Relaxed structures: Y2MnS4

In Y2MnS4, one S atom in 16 (site 4 of 4) was replaced by N, O or As. All runs used one cell of 28 atoms, in which the atoms and the lattice relaxed.

Y2MnS4 (Cmc21), spin-polarized, not the ground state, relaxed in r2SCAN:
{"group": "Cmc2_1", "cell": {"a": 3.788, "b": 12.414, "c": 12.843}, "sites": [["Mn", "4a", 0, 0.3745, 0.1611], ["S", "4a", 0, 0.0126, 0.21], ["S", "4a", 0, 0.26, 0.6104], ["S", "4a", 0, 0.2909, 0.3501], ["S", "4a", 0, 0.462, 0.9835], ["Y", "4a", 0, 0.1182, 0.0005], ["Y", "4a", 0, 0.3611, 0.7972]]}

Y2MnS4 (Cmc21), spin-polarized, not the ground state, relaxed in PBEsol:
{"group": "Cmc2_1", "cell": {"a": 3.742, "b": 12.136, "c": 12.663}, "sites": [["Mn", "4a", 0, 0.3728, 0.1621], ["S", "4a", 0, 0.0102, 0.2088], ["S", "4a", 0, 0.2583, 0.6097], ["S", "4a", 0, 0.2929, 0.3499], ["S", "4a", 0, 0.4589, 0.9857], ["Y", "4a", 0, 0.1184, 0], ["Y", "4a", 0, 0.362, 0.7966]]}

Y2MnS4 (Cmc21), spin-polarized, not the ground state, relaxed in HSE06:
{"group": "Cmc2_1", "cell": {"a": 3.787, "b": 12.457, "c": 12.818}, "sites": [["Mn", "4a", 0, 0.3754, 0.1611], ["S", "4a", 0, 0.015, 0.2092], ["S", "4a", 0, 0.2604, 0.6105], ["S", "4a", 0, 0.2907, 0.3506], ["S", "4a", 0, 0.4637, 0.9825], ["Y", "4a", 0, 0.1183, 0.0014], ["Y", "4a", 0, 0.3604, 0.7975]]}

N substituting for S (site 4 of 4) in Y2MnS4 (Cmc21), 1 in 16, spin-polarized, not the ground state, relaxed in r2SCAN:
28
Lattice="-1.8857 6.1447 0.0572 7.5315 -0.0034 -0.0099 -3.7491 -0.1132 -12.597" pbc="T T T"
Y -3.607 1.071 -12.528
Y -0.131 1.119 -12.516
S 0.002 5.445 -12.368
N -3.747 5.784 -12.27
S 1.906 2.432 -10.662
S -1.907 2.492 -10.674
Y -3.761 4.538 -10.413
Y 0 4.296 -10
S -1.88 5.963 -9.008
S 1.886 5.961 -9.013
Mn 1.931 1.508 -8.409
Mn -1.922 1.492 -8.325
S 3.75 3.203 -7.808
S 0.027 3.061 -7.663
Y -1.882 4.631 -6.311
Y 1.896 4.623 -6.292
S 1.903 0.457 -6.205
S -1.879 0.44 -6.077
S 0.005 3.536 -4.441
S 3.78 3.524 -4.405
Y 1.869 1.666 -3.736
Y 5.685 1.707 -3.642
S 0.032 0.057 -2.633
S 3.753 0.099 -2.614
Mn 3.789 4.474 -1.995
Mn 0.006 4.785 -1.376
S 1.848 2.927 -1.345
S 5.695 2.938 -1.246

N substituting for S (site 4 of 4) in Y2MnS4 (Cmc21), 1 in 16, spin-polarized, not the ground state, relaxed in PBEsol:
28
Lattice="-1.862 6.0134 0.0515 7.4325 -0.0048 -0.0073 -3.7038 -0.1013 -12.4228" pbc="T T T"
Y -3.585 1.069 -12.354
Y -0.116 1.128 -12.343
S -0.012 5.295 -12.224
N -3.702 5.667 -12.122
S -1.88 2.421 -10.512
S 1.877 2.363 -10.527
Y -3.714 4.442 -10.274
Y 0.004 4.227 -9.844
S -1.866 5.865 -8.869
S 1.874 5.86 -8.872
Mn 1.899 1.49 -8.295
Mn -1.891 1.475 -8.219
S 3.706 3.119 -7.713
S 0.014 2.969 -7.546
Y -1.857 4.53 -6.226
Y 1.866 4.518 -6.213
S 1.88 0.482 -6.134
S -1.86 0.476 -6.027
S 0.005 3.481 -4.377
S 3.725 3.472 -4.348
Y 1.843 1.619 -3.676
Y 5.607 1.661 -3.588
S 0.026 0.019 -2.587
S 3.703 0.066 -2.564
Mn 3.736 4.349 -1.981
S 1.81 2.892 -1.315
Mn 0.003 4.707 -1.35
S 5.62 2.894 -1.228

N substituting for S (site 4 of 4) in Y2MnS4 (Cmc21), 1 in 16, spin-polarized, not the ground state, relaxed in HSE06:
28
Lattice="-1.8733 6.1566 0.0791 7.5366 0.0133 -0.0172 -3.7396 -0.1631 -12.5733" pbc="T T T"
Y -3.576 1.018 -12.516
Y -0.132 1.059 -12.498
S 0.044 5.44 -12.314
N -3.718 5.771 -12.192
S -1.908 2.49 -10.669
S 1.917 2.399 -10.607
Y -3.754 4.524 -10.37
Y -0.01 4.272 -9.977
S -1.867 5.923 -8.955
S 1.864 5.96 -8.958
Mn 1.939 1.485 -8.391
Mn -1.922 1.467 -8.299
S 3.751 3.218 -7.801
S 0.088 3.023 -7.654
Y -1.876 4.612 -6.301
Y 1.923 4.632 -6.272
S 1.902 0.435 -6.222
S -1.865 0.394 -6.032
S 0.012 3.536 -4.448
S 3.799 3.506 -4.417
Y 1.883 1.669 -3.736
Y 5.702 1.723 -3.623
S 0.048 0.063 -2.634
S 3.769 0.123 -2.617
Mn 3.81 4.492 -1.987
S 1.866 2.915 -1.359
Mn 0.029 4.775 -1.352
S 5.717 2.932 -1.199

O substituting for S (site 4 of 4) in Y2MnS4 (Cmc21), 1 in 16, spin-polarized, not the ground state, relaxed in r2SCAN (doubtful: the result may have an error that comes from the set-up or the analysis):
28
Lattice="-1.8799 6.1904 0.0924 7.5132 -0.0019 -0.0039 -3.7501 -0.1882 -12.7224" pbc="T T T"
Y -3.634 1.091 -12.545
Y -0.121 1.112 -12.529
S -0.003 5.459 -12.422
O -3.749 5.988 -12.084
S 1.9 2.492 -10.811
S -1.909 2.557 -10.762
Y -3.759 4.558 -10.421
Y 0.009 4.313 -10.038
S -1.88 6.006 -9.077
S 1.886 5.983 -9.057
Mn 1.922 1.495 -8.452
Mn -1.919 1.493 -8.396
S 3.757 3.233 -7.853
S 0.001 3.094 -7.679
Y -1.896 4.632 -6.36
Y 1.9 4.618 -6.353
S 1.892 0.37 -6.17
S -1.884 0.391 -6.128
S -0.006 3.455 -4.448
S 3.767 3.485 -4.41
Y 1.888 1.595 -3.756
Y 5.628 1.576 -3.694
S 0.047 0.024 -2.566
S 3.712 0.032 -2.543
Mn -0.016 4.433 -2.168
Mn 3.79 4.476 -1.942
S 1.85 2.891 -1.343
S 5.685 2.88 -1.329

O substituting for S (site 4 of 4) in Y2MnS4 (Cmc21), 1 in 16, spin-polarized, not the ground state, relaxed in PBEsol (doubtful: the result may have an error that comes from the set-up or the analysis):
28
Lattice="-1.8572 6.0666 0.0843 7.4215 -0.0023 -0.0022 -3.7072 -0.1713 -12.5258" pbc="T T T"
Y -3.601 1.074 -12.355
Y -0.111 1.111 -12.344
S -0.011 5.319 -12.262
O -3.703 5.863 -11.929
S 1.874 2.414 -10.639
S -1.884 2.491 -10.589
Y -3.714 4.469 -10.277
Y 0.007 4.246 -9.871
S -1.864 5.911 -8.924
S 1.869 5.892 -8.909
Mn -1.892 1.483 -8.272
Mn 1.896 1.486 -8.323
S 3.707 3.158 -7.744
S 0.004 3.006 -7.55
Y -1.874 4.544 -6.264
Y 1.874 4.53 -6.252
S -1.862 0.426 -6.056
S 1.868 0.407 -6.102
S -0.01 3.418 -4.384
S 3.72 3.446 -4.345
Y 1.861 1.566 -3.687
Y 5.559 1.546 -3.629
S 0.04 0.005 -2.512
S 3.669 0.017 -2.487
Mn -0.015 4.347 -2.143
Mn 3.741 4.369 -1.942
S 5.618 2.847 -1.285
S 1.818 2.864 -1.311

O substituting for S (site 4 of 4) in Y2MnS4 (Cmc21), 1 in 16, spin-polarized, not the ground state, relaxed in HSE06 (doubtful: the result may have an error that comes from the set-up or the analysis):
28
Lattice="-1.8789 6.2063 0.1006 7.5089 -0.0021 -0.004 -3.7478 -0.2055 -12.7137" pbc="T T T"
Y -3.63 1.081 -12.535
Y -0.125 1.102 -12.52
S -0.004 5.477 -12.394
O -3.748 6.004 -12.048
S 1.9 2.495 -10.808
S -1.91 2.56 -10.76
Y -3.756 4.561 -10.404
Y 0.009 4.304 -10.026
S -1.876 5.99 -9.053
S 1.883 5.966 -9.034
Mn -1.92 1.48 -8.386
Mn 1.923 1.482 -8.445
S 3.756 3.242 -7.848
S 0 3.097 -7.668
Y -1.894 4.636 -6.362
Y 1.899 4.619 -6.353
S 1.891 0.343 -6.154
S -1.883 0.364 -6.112
S -0.005 3.447 -4.453
S 3.765 3.479 -4.413
Y 1.888 1.597 -3.756
Y 5.625 1.58 -3.693
S 0.047 0.041 -2.555
S 3.71 0.046 -2.533
Mn -0.016 4.445 -2.168
Mn 3.788 4.491 -1.933
S 1.851 2.884 -1.344
S 5.682 2.872 -1.329

As substituting for S (site 4 of 4) in Y2MnS4 (Cmc21), 1 in 16, spin-polarized, not the ground state, relaxed in r2SCAN:
28
Lattice="-1.8952 6.1782 -0.0368 7.5971 0.0051 -0.0017 -3.7956 0.076 -12.8937" pbc="T T T"
As -3.796 5.687 -12.748
S 0.018 5.823 -12.728
S -1.876 2.577 -10.975
S 1.883 2.62 -10.956
Y 0.004 4.529 -10.343
Y -3.796 4.44 -10.23
S 1.904 6.047 -9.151
S -1.897 6.034 -9.14
Mn -1.88 1.572 -8.532
Mn 1.885 1.576 -8.521
S 0.002 3.264 -7.902
S 3.804 3.209 -7.849
Y -1.896 4.755 -6.478
Y 1.904 4.766 -6.494
S -1.896 0.511 -6.228
S 1.896 0.512 -6.222
S 0 3.646 -4.518
S 3.806 3.638 -4.533
Y 1.903 1.776 -3.847
Y 5.703 1.755 -3.838
S 0.021 0.179 -2.727
S 3.787 0.195 -2.719
Mn 0.005 4.662 -2.144
Mn 3.801 4.679 -2.103
S 1.879 3.062 -1.47
S 5.714 3.05 -1.475
Y 3.814 1.49 -0.064
Y -0.009 1.531 -0.043

As substituting for S (site 4 of 4) in Y2MnS4 (Cmc21), 1 in 16, spin-polarized, not the ground state, relaxed in PBEsol:
28
Lattice="-1.869 6.019 -0.0332 7.4932 0.0053 -0.0019 -3.7433 0.0676 -12.7327" pbc="T T T"
As -3.75 5.444 -12.634
S 0.027 5.629 -12.6
S -1.849 2.488 -10.839
S 1.855 2.525 -10.821
Y 0.002 4.427 -10.206
Y -3.744 4.341 -10.081
S -1.871 5.909 -9
S 1.877 5.924 -9.016
Mn -1.856 1.555 -8.438
Mn 1.859 1.557 -8.429
S 0.003 3.165 -7.794
S 3.75 3.106 -7.738
Y -1.872 4.626 -6.382
Y 1.879 4.638 -6.396
S -1.871 0.541 -6.176
S 1.869 0.54 -6.172
S 3.756 3.563 -4.476
S 0.001 3.575 -4.447
Y 1.879 1.707 -3.788
Y 5.629 1.686 -3.775
S 0.024 0.137 -2.664
S 3.737 0.141 -2.665
Mn 0.007 4.523 -2.129
Mn 3.75 4.532 -2.096
S 5.626 2.992 -1.45
S 1.865 2.995 -1.448
Y 3.757 1.461 -0.067
Y -0.008 1.524 -0.034

As substituting for S (site 4 of 4) in Y2MnS4 (Cmc21), 1 in 16, spin-polarized, not the ground state, relaxed in HSE06:
28
Lattice="-1.8973 6.2016 -0.0463 7.5949 0.0019 -0.0008 -3.7961 0.0972 -12.8995" pbc="T T T"
As -3.797 5.773 -12.699
S 0.014 5.892 -12.734
S -1.878 2.593 -10.995
S 1.878 2.646 -10.975
Y 0.002 4.557 -10.367
Y -3.798 4.435 -10.217
S -1.899 6.031 -9.136
S 1.901 6.046 -9.147
Mn -1.877 1.569 -8.536
Mn 1.876 1.574 -8.517
S -0.001 3.291 -7.932
S 3.799 3.218 -7.842
Y -1.896 4.775 -6.498
Y 1.897 4.786 -6.515
S -1.896 0.496 -6.218
S 1.894 0.499 -6.206
S -0.002 3.649 -4.562
S 3.803 3.657 -4.541
Y 1.901 1.805 -3.85
Y 5.698 1.777 -3.85
S 0.018 0.226 -2.717
S 3.784 0.235 -2.709
Mn 0.003 4.696 -2.191
Mn 3.798 4.718 -2.111
S 1.878 3.081 -1.468
S 5.716 3.071 -1.482
Y -0.015 1.549 -0.07
Y 3.821 1.51 -0.085
